Relaxed structures: Ti3Nb2VN6

Biaxial strain was applied to Ti3Nb2VN6 in the (001) plane. Positive strain is tensile. Indices refer to the conventional cell of the ordered crystal (Amm2). The atoms and the rest of the lattice relaxed, so that the only stress is the imposed one.

Ti3Nb2VN6 (Amm2), relaxed in PBE (VASP):
{"group": "Amm2", "cell": {"a": 5.279, "b": 2.934, "c": 15.225}, "sites": [["N", "4c", 0.243, 0, 0.6691], ["N", "4c", 0.2452, 0, 0.0002], ["N", "4c", 0.2453, 0, 0.3308], ["Nb", "2b", 0.5, 0, 0.1123], ["Nb", "2b", 0.5, 0, 0.4431], ["Ti", "2a", 0, 0, 0.5589], ["Ti", "2a", 0, 0, 0.885], ["Ti", "2b", 0.5, 0, 0.7778], ["V", "2a", 0, 0, 0.2227]]}

Ti3Nb2VN6 (Amm2), -1.5% biaxial strain in the (001) plane, relaxed in r2SCAN (VASP):
{"group": "Amm2", "cell": {"a": 5.2, "b": 2.879, "c": 15.305}, "sites": [["N", "4c", 0.2425, 0, 0.6693], ["N", "4c", 0.2439, 0, 0.0002], ["N", "4c", 0.2453, 0, 0.3308], ["Nb", "2b", 0.5, 0, 0.1119], ["Nb", "2b", 0.5, 0, 0.4431], ["Ti", "2a", 0, 0, 0.5597], ["Ti", "2a", 0, 0, 0.8847], ["Ti", "2b", 0.5, 0, 0.7772], ["V", "2a", 0, 0, 0.2227]]}

Ti3Nb2VN6 (Amm2), -1.5% biaxial strain in the (001) plane, relaxed in PBE (VASP):
{"group": "Amm2", "cell": {"a": 5.2, "b": 2.89, "c": 15.356}, "sites": [["N", "4c", 0.2425, 0, 0.3306], ["N", "4c", 0.2447, 0, 0.9998], ["N", "4c", 0.2455, 0, 0.6693], ["Nb", "2b", 0.5, 0, 0.5571], ["Nb", "2b", 0.5, 0, 0.888], ["Ti", "2a", 0, 0, 0.1148], ["Ti", "2a", 0, 0, 0.441], ["Ti", "2b", 0.5, 0, 0.2227], ["V", "2a", 0, 0, 0.777]]}

Ti3Nb2VN6 (Amm2), +1.5% biaxial strain in the (001) plane, relaxed in r2SCAN (VASP):
{"group": "Amm2", "cell": {"a": 5.359, "b": 2.967, "c": 15.048}, "sites": [["N", "4c", 0.2433, 0, 0.6688], ["N", "4c", 0.2446, 0, 0.3312], ["N", "4c", 0.2446, 0, 0.9999], ["Nb", "2b", 0.5, 0, 0.1124], ["Nb", "2b", 0.5, 0, 0.4435], ["Ti", "2a", 0, 0, 0.5599], ["Ti", "2a", 0, 0, 0.8842], ["Ti", "2b", 0.5, 0, 0.778], ["V", "2a", 0, 0, 0.2222]]}

Ti3Nb2VN6 (Amm2), +1.5% biaxial strain in the (001) plane, relaxed in PBE (VASP):
{"group": "Amm2", "cell": {"a": 5.358, "b": 2.978, "c": 15.098}, "sites": [["N", "4c", 0.2434, 0, 0.6689], ["N", "4c", 0.245, 0, 0.3309], ["N", "4c", 0.2457, 0, 0], ["Nb", "2b", 0.5, 0, 0.1125], ["Nb", "2b", 0.5, 0, 0.4433], ["Ti", "2a", 0, 0, 0.559], ["Ti", "2a", 0, 0, 0.8849], ["Ti", "2b", 0.5, 0, 0.778], ["V", "2a", 0, 0, 0.2226]]}

Ti3Nb2VN6 (Amm2), +3% biaxial strain in the (001) plane, relaxed in r2SCAN (VASP):
{"group": "Amm2", "cell": {"a": 5.438, "b": 3.011, "c": 14.931}, "sites": [["N", "4c", 0.2439, 0, 0.6686], ["N", "4c", 0.2441, 0, 0.3313], ["N", "4c", 0.245, 0, 0.9997], ["Nb", "2b", 0.5, 0, 0.1123], ["Nb", "2b", 0.5, 0, 0.4435], ["Ti", "2a", 0, 0, 0.5605], ["Ti", "2a", 0, 0, 0.884], ["Ti", "2b", 0.5, 0, 0.778], ["V", "2a", 0, 0, 0.2224]]}

Ti3Nb2VN6 (Amm2), +3% biaxial strain in the (001) plane, relaxed in PBE (VASP):
{"group": "Amm2", "cell": {"a": 5.438, "b": 3.022, "c": 14.978}, "sites": [["N", "4c", 0.2439, 0, 0.3314], ["N", "4c", 0.2446, 0, 0.6689], ["N", "4c", 0.2463, 0, 0.0001], ["Nb", "2b", 0.5, 0, 0.5567], ["Nb", "2b", 0.5, 0, 0.8875], ["Ti", "2a", 0, 0, 0.1151], ["Ti", "2a", 0, 0, 0.4407], ["Ti", "2b", 0.5, 0, 0.2219], ["V", "2a", 0, 0, 0.7772]]}

Ti3Nb2VN6 (Amm2), +3% biaxial strain in the (001) plane, other dimensions held, relaxed in r2SCAN (VASP):
{"group": "Amm2", "cell": {"a": 5.438, "b": 3.011, "c": 15.174}, "sites": [["N", "4c", 0.2441, 0, 0.6684], ["N", "4c", 0.2444, 0, 0.3315], ["N", "4c", 0.2456, 0, 0.9999], ["Nb", "2b", 0.5, 0, 0.1119], ["Nb", "2b", 0.5, 0, 0.4435], ["Ti", "2a", 0, 0, 0.5609], ["Ti", "2a", 0, 0, 0.884], ["Ti", "2b", 0.5, 0, 0.7777], ["V", "2a", 0, 0, 0.2225]]}

Ti3Nb2VN6 (Amm2), +3% biaxial strain in the (001) plane, other dimensions held, relaxed in PBE (VASP):
{"group": "Amm2", "cell": {"a": 5.438, "b": 3.022, "c": 15.225}, "sites": [["N", "4c", 0.2443, 0, 0.3315], ["N", "4c", 0.2449, 0, 0.6688], ["N", "4c", 0.2468, 0, 0], ["Nb", "2b", 0.5, 0, 0.5567], ["Nb", "2b", 0.5, 0, 0.8879], ["Ti", "2a", 0, 0, 0.1151], ["Ti", "2a", 0, 0, 0.4403], ["Ti", "2b", 0.5, 0, 0.2222], ["V", "2a", 0, 0, 0.7771]]}
